Relaxed structures: Ag2HgGeS2Te2

In Ag2HgGeS2Te2, every Ge atom was replaced by Si, Sn or Pb. Each began in the structure of Ag2HgGeS2Te2, and the atoms and the lattice relaxed within its symmetry.

Ag2HgSiS2Te2 (Aem2), relaxed in PBEsol (VASP):
{"group": "Aem2", "cell": {"a": 9.021, "b": 8.563, "c": 11.066}, "sites": [["Ag", "4a", 0, 0, 0.2677], ["Ag", "4c", 0.3332, 0.25, 0.9936], ["Hg", "4b", 0.5, 0, 0.2087], ["S", "4c", 0.0461, 0.25, 0.3684], ["S", "4c", 0.4535, 0.25, 0.3572], ["Si", "4c", 0.25, 0.25, 0.4592], ["Te", "8d", 0.2288, 0.0131, 0.5978]]}

Ag2HgSnS2Te2 (Aem2), relaxed in PBEsol (VASP):
{"group": "Aem2", "cell": {"a": 8.539, "b": 8.762, "c": 12.022}, "sites": [["Ag", "4a", 0, 0, 0.2681], ["Ag", "4c", 0.2425, 0.25, 0.959], ["Hg", "4b", 0.5, 0, 0.2294], ["S", "4c", 0.022, 0.25, 0.3581], ["S", "4c", 0.4997, 0.25, 0.3547], ["Sn", "4c", 0.2587, 0.25, 0.4727], ["Te", "8d", 0.2295, 0.0076, 0.1042]]}

Ag2HgPbS2Te2 (Aem2), relaxed in PBEsol (VASP):
{"group": "Aem2", "cell": {"a": 8.571, "b": 8.757, "c": 12.281}, "sites": [["Ag", "4a", 0, 0, 0.2672], ["Ag", "4c", 0.244, 0.25, 0.9571], ["Hg", "4b", 0.5, 0, 0.2295], ["Pb", "4c", 0.2597, 0.25, 0.4747], ["S", "4c", 0.0101, 0.25, 0.3554], ["S", "4c", 0.4872, 0.25, 0.8491], ["Te", "8d", 0.2282, 0.0192, 0.1088]]}

Ag2HgPbS2Te2 (Aem2), relaxed in MS0 (VASP):
{"group": "Aem2", "cell": {"a": 8.66, "b": 8.832, "c": 12.299}, "sites": [["Ag", "4a", 0, 0, 0.2616], ["Ag", "4c", 0.2424, 0.25, 0.9636], ["Hg", "4b", 0.5, 0, 0.2252], ["Pb", "4c", 0.2617, 0.25, 0.4751], ["S", "4c", 0.0154, 0.25, 0.3569], ["S", "4c", 0.4897, 0.25, 0.8504], ["Te", "8d", 0.2307, 0.0157, 0.1088]]}

Ag2HgPbS2Te2 (Aem2), held on the lattice of Ag2HgGeS2Te2, relaxed in r2SCAN (VASP):
{"group": "Aem2", "cell": {"a": 8.645, "b": 8.802, "c": 11.585}, "sites": [["Ag", "4a", 0, 0, 0.2776], ["Ag", "4c", 0.2025, 0.25, 0.9441], ["Hg", "4b", 0.5, 0, 0.2294], ["Pb", "4c", 0.2914, 0.25, 0.4829], ["S", "4c", 0.0562, 0.25, 0.3496], ["S", "4c", 0.4658, 0.25, 0.8505], ["Te", "8d", 0.2276, 0.0187, 0.1081]]}

Ag2HgPbS2Te2 (Aem2), held on the lattice of Ag2HgGeS2Te2, relaxed in PBEsol (VASP):
{"group": "Aem2", "cell": {"a": 8.418, "b": 8.668, "c": 11.663}, "sites": [["Ag", "4a", 0, 0, 0.2839], ["Ag", "4c", 0.1801, 0.25, 0.9404], ["Hg", "4b", 0.5, 0, 0.231], ["Pb", "4c", 0.3098, 0.25, 0.4882], ["S", "4c", 0.0783, 0.25, 0.3437], ["S", "4c", 0.4464, 0.25, 0.8481], ["Te", "8d", 0.222, 0.0242, 0.1076]]}
